Relaxed structures: Sc4RhCu2In

Hydrostatic pressure was applied to Sc4RhCu2In. The atoms and the lattice relaxed at each pressure.

Sc4RhCu2In (R-3m), at 4 GPa, relaxed in r2SCAN (VASP):
{"group": "R-3m", "cell": {"a": 4.639, "c": 22.748}, "sites": [["Cu", "6c", 0, 0, 0.2439], ["In", "3b", 0, 0, 0.5], ["Rh", "3a", 0, 0, 0], ["Sc", "6c", 0, 0, 0.1162], ["Sc", "6c", 0, 0, 0.3686]]}

Sc4RhCu2In (R-3m), at 4 GPa, relaxed in PBEsol (Quantum ESPRESSO):
{"group": "R-3m", "cell": {"a": 4.588, "c": 22.509}, "sites": [["Cu", "6c", 0, 0, 0.2432], ["In", "3b", 0, 0, 0.5], ["Rh", "3a", 0, 0, 0], ["Sc", "6c", 0, 0, 0.1162], ["Sc", "6c", 0, 0, 0.3686]]}

Sc4RhCu2In (R-3m), at 8 GPa, relaxed in r2SCAN (VASP):
{"group": "R-3m", "cell": {"a": 4.589, "c": 22.508}, "sites": [["Cu", "6c", 0, 0, 0.2438], ["In", "3b", 0, 0, 0.5], ["Rh", "3a", 0, 0, 0], ["Sc", "6c", 0, 0, 0.1165], ["Sc", "6c", 0, 0, 0.3687]]}

Sc4RhCu2In (R-3m), at 8 GPa, relaxed in PBEsol (Quantum ESPRESSO):
{"group": "R-3m", "cell": {"a": 4.539, "c": 22.276}, "sites": [["Cu", "6c", 0, 0, 0.2432], ["In", "3b", 0, 0, 0.5], ["Rh", "3a", 0, 0, 0], ["Sc", "6c", 0, 0, 0.1165], ["Sc", "6c", 0, 0, 0.3688]]}

Sc4RhCu2In (R-3m), at 16 GPa, relaxed in r2SCAN (VASP):
{"group": "R-3m", "cell": {"a": 4.504, "c": 22.107}, "sites": [["Cu", "6c", 0, 0, 0.2436], ["In", "3b", 0, 0, 0.5], ["Rh", "3a", 0, 0, 0], ["Sc", "6c", 0, 0, 0.1169], ["Sc", "6c", 0, 0, 0.3689]]}

Sc4RhCu2In (R-3m), at 16 GPa, relaxed in PBEsol (Quantum ESPRESSO):
{"group": "R-3m", "cell": {"a": 4.458, "c": 21.888}, "sites": [["Cu", "6c", 0, 0, 0.2431], ["In", "3b", 0, 0, 0.5], ["Rh", "3a", 0, 0, 0], ["Sc", "6c", 0, 0, 0.1169], ["Sc", "6c", 0, 0, 0.369]]}
